Relaxed structures: Sn2GeTe3

In Sn2GeTe3, every Te atom was replaced by S or Se. Each began in the structure of Sn2GeTe3, and the atoms and the lattice relaxed within its symmetry.

Sn2GeTe3 (P-3m1), unstable to distortion according to a learned potential, relaxed in PBE (VASP):
{"group": "P-3m1", "cell": {"a": 4.433, "c": 10.937}, "sites": [["Ge", "1b", 0, 0, 0.5], ["Sn", "2d", "1/3", "2/3", 0.8258], ["Te", "1a", 0, 0, 0], ["Te", "2d", "1/3", "2/3", 0.349]]}
